Relaxed structures: Ca2TiVO6

One point defect at a time was put into Ca2TiVO6: Ca vacancy; Ti vacancy. The perfect cell has 40 atoms. Its lattice was held, and the atoms relaxed.

Ca2TiVO6 (C2/m), spin-polarized, relaxed in r2SCAN:
{"group": "C2/m", "cell": {"a": 9.236, "b": 5.403, "c": 5.411, "beta": 125.74}, "sites": [["Ca", "4i", 0.2493, 0, 0.7377], ["O", "4i", 0.2441, 0.5, 0.8233], ["O", "8j", 0.0426, 0.2504, 0.293], ["Ti", "2a", 0, 0, 0], ["V", "2d", 0, 0.5, 0.5]]}

A neutral Ca vacancy in Ca2TiVO6 (C2/m), 40-atom cell, spin-polarized, relaxed in r2SCAN:
39
Lattice="-3.1749 -5.4027 4.3812 3.1749 -5.4027 -4.3812 2.9053 0 8.7672" pbc="T T T"
V 1.589 -8.012 -2.097
V 1.589 -2.793 -2.097
O 1.027 -6.83 -0.964
O 1.027 -3.975 -0.964
O 3.557 -6.754 1.023
O 3.557 -4.051 1.023
Ca 1.489 -8.138 1.054
Ca 1.489 -2.667 1.054
O 1.32 -5.403 1.475
V 3.046 -5.403 1.976
O 0.187 -7.987 2.945
O 4.757 -5.403 2.934
O 0.187 -2.818 2.945
Ca -0.121 -5.403 3.344
O -2.112 -6.735 3.454
O 2.512 -6.734 3.491
O -2.112 -4.07 3.454
O 2.512 -4.071 3.491
Ti 1.464 -7.988 4.366
Ti 6.014 -5.403 4.361
Ti 1.464 -2.817 4.366
O 5.072 -6.8 5.271
O 0.411 -6.75 5.347
O 0.411 -4.056 5.347
O 5.072 -4.006 5.271
Ca 3.054 -5.403 5.434
O 2.752 -8.164 5.8
O -1.801 -5.403 5.819
O 2.752 -2.641 5.8
V -0.299 -5.403 6.649
O 1.667 -5.403 7.299
Ca 1.352 -8.115 7.679
Ca 1.352 -2.69 7.679
O -0.614 -6.729 7.815
O -0.614 -4.076 7.815
Ti 2.779 -5.403 8.782
O 1.882 -6.753 9.667
O 1.882 -4.052 9.667
Ca -0.164 -5.403 9.857

A neutral Ca vacancy in Ca2TiVO6 (C2/m), 40-atom cell, spin-polarized, relaxed in PBEsol (doubtful):
39
Lattice="-3.1544 -5.3538 4.3497 3.1544 -5.3538 -4.3497 2.9344 0 8.7388" pbc="T T T"
V 1.625 -7.949 -2.117
V 1.625 -2.759 -2.117
O 0.991 -6.762 -0.954
O 0.991 -3.945 -0.954
O 3.594 -6.705 1.038
O 3.594 -4.003 1.038
Ca 1.547 -8.011 1.054
Ca 1.547 -2.697 1.054
O 1.321 -5.354 1.443
V 3.052 -5.354 2.071
O 0.149 -7.94 2.92
O 0.149 -2.768 2.92
O 4.785 -5.354 2.962
Ca -0.091 -5.354 3.314
O -2.105 -6.702 3.442
O -2.105 -4.005 3.442
O 2.509 -6.672 3.467
O 2.509 -4.036 3.467
Ti 1.5 -7.998 4.378
Ti 6.073 -5.354 4.359
Ti 1.5 -2.709 4.378
O 0.417 -6.687 5.303
O 5.043 -6.737 5.304
O 0.417 -4.021 5.303
O 5.043 -3.97 5.304
Ca 3.044 -5.354 5.429
O 2.783 -8.063 5.794
O -1.799 -5.354 5.763
O 2.783 -2.645 5.794
V -0.239 -5.354 6.548
O 1.65 -5.354 7.281
Ca 1.382 -8.02 7.66
Ca 1.382 -2.687 7.66
O -0.613 -6.687 7.779
O -0.613 -4.02 7.779
Ti 2.858 -5.354 8.732
O 1.889 -6.698 9.655
O 1.889 -4.01 9.655
Ca -0.14 -5.354 9.764

A neutral Ti vacancy in Ca2TiVO6 (C2/m), 40-atom cell, spin-polarized, relaxed in r2SCAN:
{"group": "C2/m", "cell": {"a": 10.821, "b": 10.805, "c": 9.236, "beta": 125.74}, "sites": [["Ca", "4i", 0.1322, 0, 0.7916], ["Ca", "4i", 0.1421, 0.5, 0.7487], ["Ca", "8j", 0.1225, 0.2321, 0.2344], ["O", "4i", 0.0749, 0.5, 0.2493], ["O", "4i", 0.1119, 0, 0.2896], ["O", "8j", 0.0833, 0.2415, 0.7516], ["O", "8j", 0.1432, 0.3715, 0.5369], ["O", "8j", 0.145, 0.3713, 0.0434], ["O", "8j", 0.1598, 0.1213, 0.565], ["O", "8j", 0.1609, 0.1308, 0.041], ["Ti", "2b", 0, 0.5, 0], ["Ti", "4h", 0, 0.2607, 0.5], ["V", "4e", 0.25, 0.25, 0], ["V", "4i", 0.2381, 0, 0.5194]]}

A neutral Ti vacancy in Ca2TiVO6 (C2/m), 40-atom cell, spin-polarized, relaxed in PBEsol:
{"group": "C2/m", "cell": {"a": 10.746, "b": 10.708, "c": 9.218, "beta": 125.49}, "sites": [["Ca", "4i", 0.1332, 0, 0.7911], ["Ca", "4i", 0.1417, 0.5, 0.7487], ["Ca", "8j", 0.1232, 0.2318, 0.2344], ["O", "4i", 0.0742, 0.5, 0.2486], ["O", "4i", 0.11, 0, 0.2895], ["O", "8j", 0.0827, 0.2427, 0.7516], ["O", "8j", 0.1441, 0.3726, 0.5369], ["O", "8j", 0.1458, 0.3712, 0.045], ["O", "8j", 0.1602, 0.1223, 0.5667], ["O", "8j", 0.1604, 0.1296, 0.0414], ["Ti", "2b", 0, 0.5, 0], ["Ti", "4h", 0, 0.2602, 0.5], ["V", "4e", 0.25, 0.25, 0], ["V", "4i", 0.2389, 0, 0.5192]]}
